Trigonal LiYSe2 from first principles

LiYSe2 was built from KYSe2 (R3m) by replacing K by Li.

Method
r2SCAN: meta-GGA DFT (VASP), gave the structure
HSE06: hybrid DFT (VASP), at the r2SCAN geometry
PBEsol: plane-wave DFT (Quantum ESPRESSO), relaxed for itself

Computing times, on virtual CPUs of a shared Intel Xeon server
Method | k-points | One run
r2SCAN (VASP) | 8×8×8 | not given
r2SCAN (GPAW) | 8×8×8 | 2 min on 6 CPUs
PBEsol (Quantum ESPRESSO) | 8×8×8 | not given
TPSS (VASP) | 8×8×8 | not given
SCAN0 (VASP) | 5×5×5 | not given
HSE06 (VASP) | 4×4×4 | not given
RPA@r2SCAN (VASP) | n/a | not given
One run is the wall time to compute the 4-atom cell from scratch, at fixed geometry with those k-points, plus any analysis of its bands, orbitals and charges, which differs between methods. Semilocal runs correct the energies, forces and stresses of HSE06 (VASP) for a coarse k-mesh, and a single run's time leaves them out. The RPA's time for a cell covers about twenty starts of its program, on the primitive cell and several k-meshes, which count as one run.

A machine-learned potential finds that this structure, once disturbed, distorts and gains at least 54 meV per atom. The HSE06 k-mesh is coarse, which can put its gap about 0.1 eV off.

Structure
{"space_group": "R3m (No. 160, hexagonal axes)", "abc_angstrom": [4.031, 4.031, 20.678], "angles": [90, 90, 120], "sites": [["Li", "3a", 0, 0, 0.9941], ["Se", "3a", 0, 0, 0.585], ["Se", "3a", 0, 0, 0.7584], ["Y", "3a", 0, 0, 0.1703]]}

Properties
Band gap (eV): r2SCAN gives 2.06, HSE06 gives 2.49, PBEsol gives 1.41
Formation energy (eV/atom): r2SCAN gives −1.916, PBEsol gives −1.664
Volume per atom (Å³): r2SCAN gives 24.25, PBEsol gives 23.27
Harmonic-mean electron mass (m_e): r2SCAN gives 0.665, HSE06 gives 0.634, PBEsol gives 0.582
Harmonic-mean hole mass (m_e): r2SCAN gives 0.51, HSE06 gives 0.47, PBEsol gives 0.44

In r2SCAN the gap is indirect; the valence edge is mainly Se p; the conduction edge is mainly Y d. SCAN0 typically makes a semiconductor's gap 0.7 eV too wide. The hybrid SCAN0 in the program VASP disagrees on the band gap, giving 3.48 eV.

Stability
At 0 K, PBEsol finds no imaginary vibration at the zone centre, though the machine-learned potential PET-OMat-S finds it unstable against strain. The RPA's numerical error is about 5 meV per atom in a crystal with a clear gap and 15 in one without, or at times three times that, so it doesn't resolve smaller differences. In RPA@r2SCAN (VASP), at the r2SCAN geometry, this crystal's formation energy from the elements is −1.909 eV/atom.